Computed properties of RbTlZn2P2 (P-3m1)

This crystal was built from RbTlZn2Sb2 (P-3m1) by replacing Sb by P.

How was it computed?
The geometry is from PBEsol (VASP, 450 eV cutoff) under symmetry constraints. Single-point runs followed with the hybrid HSE06 (VASP). Values from the machine-learned potential PET-OMat-S follow a separate relaxation.

Computing times, on virtual CPUs of a shared Intel Xeon server
Method | k-points | One run
PBEsol (VASP) | 9×9×3 | 65 s on 1 CPU
HSE06 (VASP) | 10×10×4 | 13 min on 16 CPUs
HSE12 (VASP) | 5×5×2 | 3.2 min on 16 CPUs
PET-OMat-S | n/a | under 1 s on 1 CPU
One run is the wall time to compute the 6-atom cell from scratch, at fixed geometry with those k-points, plus any analysis of its bands, orbitals and charges, which differs between methods. HSE06 (VASP) takes its exact exchange from every second k-point along each axis.

Spin-orbit coupling is left out of the properties listed below, though the crystal holds Tl. The formation energy's elemental references include orthorhombic P.

Where are the atoms?
The crystal is trigonal (P-3m1). Its primitive cell in POSCAR format:
RbTlZn2P2
1.0
4.0326 0 0
-2.0163 3.4923 0
0 0 10.249
Zn Rb P Tl
2 1 2 1
Direct
0.3333 0.6667 0.2697
0.6667 0.3333 0.7303
0 0 0
0.3333 0.6667 0.7417
0.6667 0.3333 0.2583
0 0 0.5

What is known of its stability?
At 0 K, PET-OMat-S finds no imaginary vibration in a supercell of 24 atoms.

What does the calculation predict?
Property | PBEsol | HSE06 | PET-OMat-S
Band gap (eV) | 0.48 | 1.10 | n/a
Formation energy (eV/atom) | −0.230 | n/a | −0.265
Volume per atom (Å³) | 24.06 | n/a | 25.67
Bulk modulus (GPa) | 44 | n/a | 36
Shear modulus (GPa) | 27 | n/a | 21
Debye temperature from elasticity (K) | 254 | n/a | 223

In PBEsol the gap is indirect; the valence edge is mainly P p and Zn p; the conduction edge is mainly Tl p, P p and Zn p. MS-B86bl in the program VASP has no result, as its relaxation didn't settle in 14 steps.